Relaxed structures: Ga3AlSe3S

Hydrostatic pressure was applied to Ga3AlSe3S. The atoms and the lattice relaxed at each pressure.

Ga3AlSe3S (P3m1), relaxed in r2SCAN+D3(BJ) (VASP):
{"group": "P3m1", "cell": {"a": 3.707, "c": 31.972}, "sites": [["Al", "1a", 0, 0, 0.714], ["Al", "1c", "2/3", "1/3", 0.2837], ["Ga", "1a", 0, 0, 0.7916], ["Ga", "1b", "1/3", "2/3", 0.0451], ["Ga", "1b", "1/3", "2/3", 0.4612], ["Ga", "1b", "1/3", "2/3", 0.5371], ["Ga", "1b", "1/3", "2/3", 0.969], ["Ga", "1c", "2/3", "1/3", 0.2059], ["S", "1a", 0, 0, 0.0766], ["S", "1b", "1/3", "2/3", 0.174], ["Se", "1a", 0, 0, 0.9321], ["Se", "1b", "1/3", "2/3", 0.3197], ["Se", "1b", "1/3", "2/3", 0.678], ["Se", "1b", "1/3", "2/3", 0.8287], ["Se", "1c", "2/3", "1/3", 0.4243], ["Se", "1c", "2/3", "1/3", 0.574]]}

Ga3AlSe3S (P3m1), relaxed in PBEsol+D3(BJ) (GPAW):
{"group": "P3m1", "cell": {"a": 3.672, "c": 30.917}, "sites": [["Al", "1a", 0, 0, 0.7125], ["Al", "1c", "2/3", "1/3", 0.2853], ["Ga", "1a", 0, 0, 0.7927], ["Ga", "1b", "1/3", "2/3", 0.0461], ["Ga", "1b", "1/3", "2/3", 0.4602], ["Ga", "1b", "1/3", "2/3", 0.5385], ["Ga", "1b", "1/3", "2/3", 0.9676], ["Ga", "1c", "2/3", "1/3", 0.2048], ["S", "1a", 0, 0, 0.0799], ["S", "1b", "1/3", "2/3", 0.1707], ["Se", "1a", 0, 0, 0.9283], ["Se", "1b", "1/3", "2/3", 0.3236], ["Se", "1b", "1/3", "2/3", 0.6742], ["Se", "1b", "1/3", "2/3", 0.8321], ["Se", "1c", "2/3", "1/3", 0.421], ["Se", "1c", "2/3", "1/3", 0.5777]]}

Ga3AlSe3S (P3m1), relaxed in r2SCAN+rVV10 (VASP):
{"group": "P3m1", "cell": {"a": 3.71, "c": 31.998}, "sites": [["Al", "1a", 0, 0, 0.7138], ["Al", "1c", "2/3", "1/3", 0.2837], ["Ga", "1a", 0, 0, 0.7915], ["Ga", "1b", "1/3", "2/3", 0.0453], ["Ga", "1b", "1/3", "2/3", 0.4612], ["Ga", "1b", "1/3", "2/3", 0.5371], ["Ga", "1b", "1/3", "2/3", 0.9691], ["Ga", "1c", "2/3", "1/3", 0.2059], ["S", "1a", 0, 0, 0.0768], ["S", "1b", "1/3", "2/3", 0.1739], ["Se", "1a", 0, 0, 0.9322], ["Se", "1b", "1/3", "2/3", 0.3198], ["Se", "1b", "1/3", "2/3", 0.6778], ["Se", "1b", "1/3", "2/3", 0.8287], ["Se", "1c", "2/3", "1/3", 0.4242], ["Se", "1c", "2/3", "1/3", 0.574]]}

Ga3AlSe3S (P3m1), at 1.5 GPa, relaxed in r2SCAN+D3(BJ) (VASP):
{"group": "P3m1", "cell": {"a": 3.678, "c": 31.106}, "sites": [["Al", "1a", 0, 0, 0.7132], ["Al", "1c", "2/3", "1/3", 0.2846], ["Ga", "1a", 0, 0, 0.7924], ["Ga", "1b", "1/3", "2/3", 0.0453], ["Ga", "1b", "1/3", "2/3", 0.461], ["Ga", "1b", "1/3", "2/3", 0.5386], ["Ga", "1b", "1/3", "2/3", 0.9676], ["Ga", "1c", "2/3", "1/3", 0.205], ["S", "1a", 0, 0, 0.0778], ["S", "1b", "1/3", "2/3", 0.1721], ["Se", "1a", 0, 0, 0.9296], ["Se", "1b", "1/3", "2/3", 0.3217], ["Se", "1b", "1/3", "2/3", 0.6761], ["Se", "1b", "1/3", "2/3", 0.8306], ["Se", "1c", "2/3", "1/3", 0.4229], ["Se", "1c", "2/3", "1/3", 0.5766]]}

Ga3AlSe3S (P3m1), at 1.5 GPa, relaxed in rev-vdW-DF2 (VASP):
{"group": "P3m1", "cell": {"a": 3.704, "c": 31.088}, "sites": [["Al", "1a", 0, 0, 0.7126], ["Al", "1c", "2/3", "1/3", 0.2847], ["Ga", "1a", 0, 0, 0.7923], ["Ga", "1b", "1/3", "2/3", 0.0465], ["Ga", "1b", "1/3", "2/3", 0.4602], ["Ga", "1b", "1/3", "2/3", 0.5384], ["Ga", "1b", "1/3", "2/3", 0.9681], ["Ga", "1c", "2/3", "1/3", 0.2047], ["S", "1a", 0, 0, 0.0797], ["S", "1b", "1/3", "2/3", 0.1712], ["Se", "1a", 0, 0, 0.9292], ["Se", "1b", "1/3", "2/3", 0.3227], ["Se", "1b", "1/3", "2/3", 0.6747], ["Se", "1b", "1/3", "2/3", 0.8315], ["Se", "1c", "2/3", "1/3", 0.4213], ["Se", "1c", "2/3", "1/3", 0.5773]]}

Ga3AlSe3S (P3m1), at 1.5 GPa, relaxed in PBEsol+D3(BJ) (GPAW):
{"group": "P3m1", "cell": {"a": 3.643, "c": 30.342}, "sites": [["Al", "1a", 0, 0, 0.7119], ["Al", "1c", "2/3", "1/3", 0.2855], ["Ga", "1a", 0, 0, 0.7931], ["Ga", "1b", "1/3", "2/3", 0.0468], ["Ga", "1b", "1/3", "2/3", 0.4597], ["Ga", "1b", "1/3", "2/3", 0.539], ["Ga", "1b", "1/3", "2/3", 0.9673], ["Ga", "1c", "2/3", "1/3", 0.2041], ["S", "1a", 0, 0, 0.0815], ["S", "1b", "1/3", "2/3", 0.1692], ["Se", "1a", 0, 0, 0.9271], ["Se", "1b", "1/3", "2/3", 0.3248], ["Se", "1b", "1/3", "2/3", 0.6727], ["Se", "1b", "1/3", "2/3", 0.8335], ["Se", "1c", "2/3", "1/3", 0.4195], ["Se", "1c", "2/3", "1/3", 0.5791]]}

Ga3AlSe3S (P3m1), at 3 GPa, relaxed in r2SCAN+D3(BJ) (VASP):
{"group": "P3m1", "cell": {"a": 3.651, "c": 30.568}, "sites": [["Al", "1a", 0, 0, 0.7125], ["Al", "1c", "2/3", "1/3", 0.2849], ["Ga", "1a", 0, 0, 0.7927], ["Ga", "1b", "1/3", "2/3", 0.0466], ["Ga", "1b", "1/3", "2/3", 0.46], ["Ga", "1b", "1/3", "2/3", 0.5384], ["Ga", "1b", "1/3", "2/3", 0.9679], ["Ga", "1c", "2/3", "1/3", 0.2045], ["S", "1a", 0, 0, 0.0797], ["S", "1b", "1/3", "2/3", 0.171], ["Se", "1a", 0, 0, 0.9291], ["Se", "1b", "1/3", "2/3", 0.3228], ["Se", "1b", "1/3", "2/3", 0.6747], ["Se", "1b", "1/3", "2/3", 0.8317], ["Se", "1c", "2/3", "1/3", 0.4212], ["Se", "1c", "2/3", "1/3", 0.5772]]}

Ga3AlSe3S (P3m1), at 3 GPa, relaxed in rev-vdW-DF2 (VASP):
{"group": "P3m1", "cell": {"a": 3.674, "c": 30.565}, "sites": [["Al", "1a", 0, 0, 0.7122], ["Al", "1c", "2/3", "1/3", 0.285], ["Ga", "1a", 0, 0, 0.7927], ["Ga", "1b", "1/3", "2/3", 0.047], ["Ga", "1b", "1/3", "2/3", 0.4598], ["Ga", "1b", "1/3", "2/3", 0.5388], ["Ga", "1b", "1/3", "2/3", 0.9678], ["Ga", "1c", "2/3", "1/3", 0.2042], ["S", "1a", 0, 0, 0.0809], ["S", "1b", "1/3", "2/3", 0.17], ["Se", "1a", 0, 0, 0.928], ["Se", "1b", "1/3", "2/3", 0.3238], ["Se", "1b", "1/3", "2/3", 0.6734], ["Se", "1b", "1/3", "2/3", 0.8327], ["Se", "1c", "2/3", "1/3", 0.4201], ["Se", "1c", "2/3", "1/3", 0.5785]]}

Ga3AlSe3S (P3m1), at 3 GPa, relaxed in PBEsol+D3(BJ) (GPAW):
{"group": "P3m1", "cell": {"a": 3.616, "c": 29.956}, "sites": [["Al", "1a", 0, 0, 0.7116], ["Al", "1c", "2/3", "1/3", 0.2857], ["Ga", "1a", 0, 0, 0.7934], ["Ga", "1b", "1/3", "2/3", 0.0473], ["Ga", "1b", "1/3", "2/3", 0.4594], ["Ga", "1b", "1/3", "2/3", 0.5393], ["Ga", "1b", "1/3", "2/3", 0.9672], ["Ga", "1c", "2/3", "1/3", 0.2037], ["S", "1a", 0, 0, 0.0825], ["S", "1b", "1/3", "2/3", 0.1682], ["Se", "1a", 0, 0, 0.9263], ["Se", "1b", "1/3", "2/3", 0.3257], ["Se", "1b", "1/3", "2/3", 0.6717], ["Se", "1b", "1/3", "2/3", 0.8345], ["Se", "1c", "2/3", "1/3", 0.4185], ["Se", "1c", "2/3", "1/3", 0.5801]]}

Ga3AlSe3S (P3m1), at 4.5 GPa, relaxed in r2SCAN+D3(BJ) (VASP):
{"group": "P3m1", "cell": {"a": 3.628, "c": 30.195}, "sites": [["Al", "1a", 0, 0, 0.7122], ["Al", "1c", "2/3", "1/3", 0.2851], ["Ga", "1a", 0, 0, 0.7929], ["Ga", "1b", "1/3", "2/3", 0.047], ["Ga", "1b", "1/3", "2/3", 0.4597], ["Ga", "1b", "1/3", "2/3", 0.5387], ["Ga", "1b", "1/3", "2/3", 0.9678], ["Ga", "1c", "2/3", "1/3", 0.2041], ["S", "1a", 0, 0, 0.0807], ["S", "1b", "1/3", "2/3", 0.1701], ["Se", "1a", 0, 0, 0.9284], ["Se", "1b", "1/3", "2/3", 0.3236], ["Se", "1b", "1/3", "2/3", 0.6738], ["Se", "1b", "1/3", "2/3", 0.8326], ["Se", "1c", "2/3", "1/3", 0.4203], ["Se", "1c", "2/3", "1/3", 0.5781]]}

Ga3AlSe3S (P3m1), at 4.5 GPa, relaxed in rev-vdW-DF2 (VASP):
{"group": "P3m1", "cell": {"a": 3.648, "c": 30.185}, "sites": [["Al", "1a", 0, 0, 0.7119], ["Al", "1c", "2/3", "1/3", 0.2852], ["Ga", "1a", 0, 0, 0.793], ["Ga", "1b", "1/3", "2/3", 0.0474], ["Ga", "1b", "1/3", "2/3", 0.4594], ["Ga", "1b", "1/3", "2/3", 0.539], ["Ga", "1b", "1/3", "2/3", 0.9677], ["Ga", "1c", "2/3", "1/3", 0.2038], ["S", "1a", 0, 0, 0.0819], ["S", "1b", "1/3", "2/3", 0.1691], ["Se", "1a", 0, 0, 0.9273], ["Se", "1b", "1/3", "2/3", 0.3246], ["Se", "1b", "1/3", "2/3", 0.6726], ["Se", "1b", "1/3", "2/3", 0.8337], ["Se", "1c", "2/3", "1/3", 0.4191], ["Se", "1c", "2/3", "1/3", 0.5793]]}

Ga3AlSe3S (P3m1), at 4.5 GPa, relaxed in PBEsol+D3(BJ) (GPAW):
{"group": "P3m1", "cell": {"a": 3.592, "c": 29.662}, "sites": [["Al", "1a", 0, 0, 0.7114], ["Al", "1c", "2/3", "1/3", 0.2858], ["Ga", "1a", 0, 0, 0.7935], ["Ga", "1b", "1/3", "2/3", 0.0475], ["Ga", "1b", "1/3", "2/3", 0.4592], ["Ga", "1b", "1/3", "2/3", 0.5394], ["Ga", "1b", "1/3", "2/3", 0.9671], ["Ga", "1c", "2/3", "1/3", 0.2034], ["S", "1a", 0, 0, 0.0834], ["S", "1b", "1/3", "2/3", 0.1674], ["Se", "1a", 0, 0, 0.9256], ["Se", "1b", "1/3", "2/3", 0.3263], ["Se", "1b", "1/3", "2/3", 0.6709], ["Se", "1b", "1/3", "2/3", 0.8352], ["Se", "1c", "2/3", "1/3", 0.4178], ["Se", "1c", "2/3", "1/3", 0.5809]]}

Ga3AlSe3S (P3m1), at 4.5 GPa, relaxed in r2SCAN+rVV10 (VASP):
{"group": "P3m1", "cell": {"a": 3.632, "c": 30.231}, "sites": [["Al", "1a", 0, 0, 0.7118], ["Al", "1c", "2/3", "1/3", 0.2853], ["Ga", "1a", 0, 0, 0.7925], ["Ga", "1b", "1/3", "2/3", 0.047], ["Ga", "1b", "1/3", "2/3", 0.46], ["Ga", "1b", "1/3", "2/3", 0.5389], ["Ga", "1b", "1/3", "2/3", 0.9678], ["Ga", "1c", "2/3", "1/3", 0.2042], ["S", "1a", 0, 0, 0.0807], ["S", "1b", "1/3", "2/3", 0.1702], ["Se", "1a", 0, 0, 0.9283], ["Se", "1b", "1/3", "2/3", 0.3238], ["Se", "1b", "1/3", "2/3", 0.6733], ["Se", "1b", "1/3", "2/3", 0.8323], ["Se", "1c", "2/3", "1/3", 0.4205], ["Se", "1c", "2/3", "1/3", 0.5783]]}
